BaMgBiF (P4/nmm)

The starting structure is a calculated one, made by putting other elements into a structure from the Materials Project or the Crystallography Open Database and relaxing it with the learned potential PET-OMat.

How was it computed?
r2SCAN: meta-GGA DFT (our DFT code), gave the structure
HSE06: hybrid DFT (our DFT code), at the r2SCAN geometry
PBEsol: plane-wave DFT (our DFT code), relaxed for itself

Computing times, on virtual CPUs of a shared AMD EPYC server
Method | k-points | One run
r2SCAN (our DFT code) | 6×6×3 | 40 s on 1 CPU
PBEsol (our DFT code) | 6×6×3 | 21 s on 1 CPU
MN15-L (VASP) | 6×6×3 | not given
r2SCAN+D3(BJ) (our DFT code) | 6×6×3 | 19 s on 1 CPU
PBE0 (VASP) | 3×3×2 | not given
HSE06 (our DFT code) | 3×3×2 | 30 s on 1 CPU
One run is the wall time to compute the 8-atom cell from scratch, at fixed geometry with those k-points, plus any analysis of its bands, orbitals and charges, which differs between methods.

Spin-orbit coupling is left out of the properties listed below, though the crystal holds Bi.

Where are the atoms?
The crystal is tetragonal (P4/nmm). Its primitive cell in POSCAR format:
BaMgBiF
1.0
-4.6668 0 0
0 -4.6668 0
0 0 9.8975
F Mg Ba Bi
2 2 2 2
Direct
0 0 0.5
0.5 0.5 0.5
0 0 0
0.5 0.5 0
0.5 0 0.3653
0 0.5 0.6347
0.5 0 0.818
0 0.5 0.182

What is known of its stability?
At 0 K, r2SCAN finds no imaginary vibration at the zone centre.

What does the calculation predict?
Property | r2SCAN | HSE06 | PBEsol
Band gap (eV) | 1.38 | 1.53 | 0.98
Formation energy (eV/atom) | −2.100 | n/a | −1.898
Volume per atom (Å³) | 26.95 | n/a | 26.09
Mean static permittivity | 15.4 | n/a | n/a

In r2SCAN the gap is direct; the valence edge is mainly Bi p; the conduction edge is mainly Ba d, Ba s and Mg p. PBE0 typically makes a semiconductor's gap 0.5 eV too wide. The hybrid PBE0 in the program VASP disagrees on the band gap, giving 2.23 eV.

What has been measured?
The measured lattice constant a is 4.6359 Å at 293 K (Plokhikh et al., 2019), while r2SCAN gives 4.667 Å. The measured lattice constant c is 9.8599 Å at 293 K (Plokhikh et al., 2019), while r2SCAN gives 9.898 Å. The measured band gap is 0.9 eV (Plokhikh et al., 2019), while HSE06 gives 1.53 eV.